Relaxed structures: Cu2MoSe4

Sheets with different numbers of (001) layers were taken from layered Cu2MoSe4, stacked as in the bulk. Indices refer to the conventional cell of the ordered crystal (P-42m). Each sheet stands free in vacuum, and its atoms and in-plane lattice relaxed.

Cu2MoSe4 (P-42m), relaxed in LDA (SIESTA):
{"group": "P-42m", "cell": {"a": 5.438, "c": 5.311}, "sites": [["Cu", "2e", 0, 0.5, 0], ["Mo", "1a", 0, 0, 0], ["Se", "4n", 0.2448, 0.2448, 0.2707]]}

A sheet of Cu2MoSe4 (P-42m), 1 layer, relaxed in r2SCAN+rVV10 (VASP):
7
Lattice="5.5119 0 0 0 5.5119 0 0 0 15.8566" pbc="T T F"
Se 1.344 1.344 6.524
Se 4.168 4.168 6.524
Mo 0 0 7.928
Cu 2.756 0 7.928
Cu 0 2.756 7.928
Se 4.168 1.344 9.332
Se 1.344 4.168 9.332

A sheet of Cu2MoSe4 (P-42m), 1 layer, relaxed in rev-vdW-DF2 (Quantum ESPRESSO):
7
Lattice="5.5057 0 0 0 5.5057 0 0 0 15.8566" pbc="T T F"
Se 1.345 1.345 6.505
Se 4.161 4.161 6.505
Mo 0 0 7.928
Cu 2.753 0 7.928
Cu 0 2.753 7.928
Se 4.161 1.345 9.352
Se 1.345 4.161 9.352

A sheet of Cu2MoSe4 (P-42m), 1 layer, relaxed in LDA (SIESTA):
7
Lattice="5.4444 0 0 0 5.4444 0 0 0 15.8566" pbc="T T F"
Se 1.336 1.336 6.501
Se 4.108 4.108 6.501
Mo 0 0 7.928
Cu 2.722 0 7.928
Cu 0 2.722 7.928
Se 4.108 1.336 9.355
Se 1.336 4.108 9.355

A sheet of Cu2MoSe4 (P-42m), 2 layers, relaxed in r2SCAN+rVV10 (VASP):
14
Lattice="5.508 0 0 0 5.508 0 0 0 21.3232" pbc="T T F"
Se 1.348 1.348 6.502
Se 4.16 4.16 6.502
Mo 0 0 7.895
Cu 2.754 0 7.912
Cu 0 2.754 7.912
Se 4.171 1.337 9.316
Se 1.337 4.171 9.316
Se 1.337 1.337 12.008
Se 4.171 4.171 12.008
Mo 0 0 13.428
Cu 2.754 0 13.411
Cu 0 2.754 13.411
Se 4.16 1.348 14.822
Se 1.348 4.16 14.822

A sheet of Cu2MoSe4 (P-42m), 2 layers, relaxed in rev-vdW-DF2 (Quantum ESPRESSO):
14
Lattice="5.5011 0 0 0 5.5011 0 0 0 21.3232" pbc="T T F"
Se 1.351 1.351 6.477
Se 4.15 4.15 6.477
Mo 0 0 7.886
Cu 2.751 0 7.908
Cu 0 2.751 7.908
Se 4.166 1.335 9.332
Se 1.335 4.166 9.332
Se 1.335 1.335 11.991
Se 4.166 4.166 11.991
Mo 0 0 13.437
Cu 2.751 0 13.416
Cu 0 2.751 13.416
Se 4.15 1.351 14.847
Se 1.351 4.15 14.847

A sheet of Cu2MoSe4 (P-42m), 2 layers, relaxed in LDA (SIESTA):
14
Lattice="5.4415 0 0 0 5.4415 0 0 0 21.3232" pbc="T T F"
Se 1.345 1.345 6.587
Se 4.097 4.097 6.587
Mo 0 0 7.994
Cu 2.721 0 8.021
Cu 0 2.721 8.021
Se 4.119 1.323 9.452
Se 1.323 4.119 9.452
Se 1.323 1.323 11.872
Se 4.119 4.119 11.872
Mo 0 0 13.329
Cu 2.721 0 13.302
Cu 0 2.721 13.302
Se 4.097 1.345 14.737
Se 1.345 4.097 14.737
